Relaxed structures: Sc3InAlN5

The amount of C in Sc3InAlN5 was varied, by putting it in place of one N atom (next to 4 In and 2 Sc) in cells of 20 and 10 atoms. In each cell the atoms and the lattice relaxed.

Sc3InAlN5 (I4mm), relaxed in PBE (VASP):
{"group": "I4mm", "cell": {"a": 3.182, "c": 22.449}, "sites": [["Al", "2a", 0, 0, 0.5988], ["In", "2a", 0, 0, 0.7988], ["N", "2a", 0, 0, 0.0992], ["N", "2a", 0, 0, 0.299], ["N", "2a", 0, 0, 0.5068], ["N", "2a", 0, 0, 0.6891], ["N", "2a", 0, 0, 0.9053], ["Sc", "2a", 0, 0, 0.0055], ["Sc", "2a", 0, 0, 0.1932], ["Sc", "2a", 0, 0, 0.4043]]}

Sc3InAlN5 (I4mm), relaxed in SCAN (VASP):
{"group": "I4mm", "cell": {"a": 3.164, "c": 22.281}, "sites": [["Al", "2a", 0, 0, 0.5989], ["In", "2a", 0, 0, 0.7986], ["N", "2a", 0, 0, 0.0993], ["N", "2a", 0, 0, 0.2991], ["N", "2a", 0, 0, 0.5069], ["N", "2a", 0, 0, 0.6895], ["N", "2a", 0, 0, 0.9047], ["Sc", "2a", 0, 0, 0.0054], ["Sc", "2a", 0, 0, 0.1937], ["Sc", "2a", 0, 0, 0.4039]]}

C substituting for N (next to 4 In and 2 Sc) in Sc3InAlN5 (I4mm), 10% C, relaxed in PBEsol (Quantum ESPRESSO):
20
Lattice="-3.1368 3.1368 0 -3.1364 -3.1364 0 1.5682 1.5682 11.2949" pbc="T T T"
Sc -1.568 -1.568 2.123
N -3.137 0 2.086
N 0 0 2.086
Sc -1.568 1.568 2.136
N -1.568 -1.568 4.538
In -3.137 0 4.527
In 0 0 4.526
C -1.568 1.568 4.544
Sc -1.568 1.568 6.949
Sc -1.568 -1.568 6.961
N -3.137 0 7.072
N 0 0 7.072
N -1.568 -1.568 9.068
Al -3.137 0 9.078
Al 0 0 9.077
N -1.568 1.568 9.077
N -3.137 0 11.13
N 0 0 11.149
Sc -1.568 -1.568 11.169
Sc -1.568 1.568 11.171

C substituting for N (next to 4 In and 2 Sc) in Sc3InAlN5 (I4mm), 10% C, relaxed in PBE (VASP):
20
Lattice="-3.1732 3.1732 0 -3.1727 -3.1727 0 1.5864 1.5864 11.426" pbc="T T T"
Sc -1.586 -1.586 2.135
N -3.173 0 2.104
N 0 0 2.104
Sc -1.587 1.587 2.156
N -1.586 -1.586 4.594
In -3.173 0 4.578
In 0 0 4.577
C -1.587 1.587 4.599
Sc -1.587 1.587 7.044
Sc -1.586 -1.586 7.06
N -3.173 0 7.174
N 0 0 7.174
N -1.586 -1.586 9.176
Al -3.173 0 9.185
Al 0 0 9.183
N -1.587 1.587 9.184
N -3.173 0 11.244
Sc -1.586 -1.586 11.288
N 0 0 11.264
Sc -1.587 1.587 11.289

C substituting for N (next to 4 In and 2 Sc) in Sc3InAlN5 (I4mm), 20% C, relaxed in PBEsol (Quantum ESPRESSO):
10
Lattice="0 -3.1376 0 -3.1376 0 0 1.5688 -1.5688 -11.4299" pbc="T T T"
N -1.569 -1.569 -9.359
Sc 0 -3.138 -9.311
In -1.569 -1.569 -6.869
C 0 -3.138 -6.832
Sc 0 -3.138 -4.361
N -1.569 -1.569 -4.223
N 0 -3.138 -2.231
Al -1.569 -1.569 -2.231
N -1.569 -1.569 -0.166
Sc 0 -3.138 -0.136

C substituting for N (next to 4 In and 2 Sc) in Sc3InAlN5 (I4mm), 20% C, relaxed in PBE (VASP):
10
Lattice="0 -3.1738 0 -3.1738 0 0 1.5869 -1.5869 -11.5679" pbc="T T T"
N -1.587 -1.587 -9.479
Sc 0 -3.174 -9.433
In -1.587 -1.587 -6.958
C 0 -3.174 -6.91
Sc 0 -3.174 -4.396
N -1.587 -1.587 -4.252
N 0 -3.174 -2.255
Al -1.587 -1.587 -2.256
N -1.587 -1.587 -0.183
Sc 0 -3.174 -0.149

C substituting for N (next to 4 In and 2 Sc) in Sc3InAlN5 (I4mm), 20% C, relaxed in SCAN (VASP):
10
Lattice="0 -3.1565 0 -3.1565 0 0 1.5783 -1.5783 -11.478" pbc="T T T"
N -1.578 -1.578 -9.397
Sc 0 -3.157 -9.348
C 0 -3.157 -6.866
In -1.578 -1.578 -6.892
Sc 0 -3.157 -4.368
N -1.578 -1.578 -4.229
N 0 -3.157 -2.242
Al -1.578 -1.578 -2.239
N -1.578 -1.578 -0.188
Sc 0 -3.157 -0.143
